Relaxed structures: HgZnS2

In HgZnS2, every Hg atom was replaced by Be or Pb. Each began in the structure of HgZnS2, and the atoms and the lattice relaxed within its symmetry.

HgZnS2 (Pmn21), relaxed in r2SCAN (our DFT code):
{"group": "Pmn2_1", "cell": {"a": 3.959, "b": 8.033, "c": 5.658}, "sites": [["Hg", "2a", 0, 0.1402, 0.002], ["S", "2a", 0, 0.3956, 0.2678], ["S", "2a", 0, 0.8606, 0.215], ["Zn", "2a", 0, 0.6166, 0.9957]]}

HgZnS2 (Pmn21), relaxed in PBEsol (our DFT code):
{"group": "Pmn2_1", "cell": {"a": 3.936, "b": 7.958, "c": 5.618}, "sites": [["Hg", "2a", 0, 0.14, 0.0006], ["S", "2a", 0, 0.3948, 0.2678], ["S", "2a", 0, 0.8613, 0.2165], ["Zn", "2a", 0, 0.6166, 0.9956]]}

HgZnS2 (Pmn21), relaxed in LDA (VASP):
{"group": "Pmn2_1", "cell": {"a": 3.899, "b": 7.897, "c": 5.575}, "sites": [["Hg", "2a", 0, 0.1403, 0.0015], ["S", "2a", 0, 0.3957, 0.2685], ["S", "2a", 0, 0.8607, 0.2153], ["Zn", "2a", 0, 0.6163, 0.9953]]}

HgZnS2 (Pmn21), relaxed in r2SCAN-L (VASP):
{"group": "Pmn2_1", "cell": {"a": 3.965, "b": 8.086, "c": 5.681}, "sites": [["Hg", "2a", 0, 0.1421, 0.0027], ["S", "2a", 0, 0.3978, 0.2698], ["S", "2a", 0, 0.8598, 0.2117], ["Zn", "2a", 0, 0.616, 0.9963]]}

BeZnS2 (Pmn21), relaxed in LDA (VASP):
{"group": "Pmn2_1", "cell": {"a": 3.563, "b": 7.166, "c": 5.054}, "sites": [["Be", "2a", 0, 0.1149, 0.9979], ["S", "2a", 0, 0.3588, 0.2179], ["S", "2a", 0, 0.8931, 0.2679], ["Zn", "2a", 0, 0.6366, 0.9968]]}

BeZnS2 (Pmn21), relaxed in r2SCAN-L (VASP):
{"group": "Pmn2_1", "cell": {"a": 3.607, "b": 7.274, "c": 5.122}, "sites": [["Be", "2a", 0, 0.1149, 0.9995], ["S", "2a", 0, 0.3586, 0.2161], ["S", "2a", 0, 0.894, 0.2686], ["Zn", "2a", 0, 0.6379, 0.9963]]}

PbZnS2 (Pmn21), relaxed in PBEsol (our DFT code):
{"group": "Pmn2_1", "cell": {"a": 3.948, "b": 10.039, "c": 4.823}, "sites": [["Pb", "2a", 0, 0.1498, 0.0598], ["S", "2a", 0, 0.4069, 0.2444], ["S", "2a", 0, 0.821, 0.1749], ["Zn", "2a", 0, 0.6044, 0.0014]]}

PbZnS2 (Pmn21), relaxed in LDA (VASP) (doubtful: it relaxed to a cell whose proportions differ from the given one's by over 8%):
{"group": "Pmn2_1", "cell": {"a": 3.943, "b": 9.997, "c": 4.613}, "sites": [["Pb", "2a", 0, 0.1452, 0.0746], ["S", "2a", 0, 0.4065, 0.2406], ["S", "2a", 0, 0.8264, 0.1644], ["Zn", "2a", 0, 0.6069, 0.0008]]}

PbZnS2 (Pmn21), held on the lattice of HgZnS2, relaxed in r2SCAN (our DFT code):
{"group": "Pmn2_1", "cell": {"a": 3.959, "b": 8.033, "c": 5.658}, "sites": [["Pb", "2a", 0, 0.1992, 0.9578], ["S", "2a", 0, 0.468, 0.3646], ["S", "2a", 0, 0.89, 0.1442], ["Zn", "2a", 0, 0.6202, 0.0139]]}

PbZnS2 (Pmn21), held on the lattice of HgZnS2, relaxed in PBEsol (our DFT code):
{"group": "Pmn2_1", "cell": {"a": 3.936, "b": 7.958, "c": 5.618}, "sites": [["Pb", "2a", 0, 0.2045, 0.9584], ["S", "2a", 0, 0.4729, 0.3658], ["S", "2a", 0, 0.8929, 0.1469], ["Zn", "2a", 0, 0.6243, 0.0095]]}

PbZnS2 (Pmn21), held on the lattice of HgZnS2, relaxed in LDA (VASP):
{"group": "Pmn2_1", "cell": {"a": 3.9, "b": 7.896, "c": 5.574}, "sites": [["Pb", "2a", 0, 0.2076, 0.9607], ["S", "2a", 0, 0.476, 0.3668], ["S", "2a", 0, 0.8928, 0.1454], ["Zn", "2a", 0, 0.6251, 0.0076]]}
